Crystal record: Hg8Se3STe4 (C2)

This crystal was built from Hg2SeTe (I-42d) by replacing 25% of the Se by S in an ordered pattern.

Structure relaxed by r2SCAN in the program VASP. Relaxed separately: PBEsol (VASP), the machine-learned potential MACE-MPA-0 and optPBE-vdW (VASP).

Computing times, on virtual CPUs of a shared Intel Xeon server
Method | k-points | One run
r2SCAN (VASP) | 4×4×3 | 3.4 min on 6 CPUs
PBEsol (VASP) | 4×4×3 | 4.4 min on 2 CPUs
optPBE-vdW (VASP) | 4×4×3 | 3.5 min on 4 CPUs
ωB97X (VASP) | 2×2×2 | 6.3 min on 16 CPUs
HSE06 (VASP) | 2×2×2 | 3.2 min on 16 CPUs
MACE-MPA-0 | n/a | under 1 s on 1 CPU
One run is the wall time to compute the 16-atom cell from scratch, at fixed geometry with those k-points, plus any analysis of its bands, orbitals and charges, which differs between methods.

The formation energy's elemental references include the S8 molecule. optPBE-vdW is a nonlocal van der Waals functional whose exchange was fitted to molecular dimers.

The crystal is monoclinic (C2). Its primitive cell in extended XYZ format, in Å:
16
Lattice="-3.1805 3.1799 -6.3335 3.1805 -3.1799 -6.3335 -6.3611 -6.3598 0" pbc="T T T"
S -6.361 -3.18 -3.173
Se -3.181 0 -9.494
Se -6.343 -6.326 -6.333
Se -6.38 -0.034 -6.333
Te -6.361 -3.18 -9.488
Te -3.181 0 -3.174
Te -3.175 -9.531 -6.333
Te -3.187 -3.189 -6.333
Hg -4.71 -4.924 -7.975
Hg -1.603 -1.719 -1.563
Hg -4.927 -1.643 -4.715
Hg 1.465 -1.582 -4.75
Hg -4.832 -4.615 -1.641
Hg -1.578 -1.461 -7.897
Hg -7.795 -4.717 -4.715
Hg -1.465 -4.778 -4.75

Property | r2SCAN | PBEsol | MACE-MPA-0 | optPBE-vdW
Formation energy (eV/atom) | −0.203 | −0.161 | −0.188 | −0.087
Volume per atom (Å³) | 32.03 | 31.21 | 33.51 | 33.71
Bulk modulus (GPa) | n/a | n/a | 37 | n/a

It has no band gap in r2SCAN.

At 0 K, MACE-MPA-0 finds no imaginary vibration in a supercell of 64 atoms.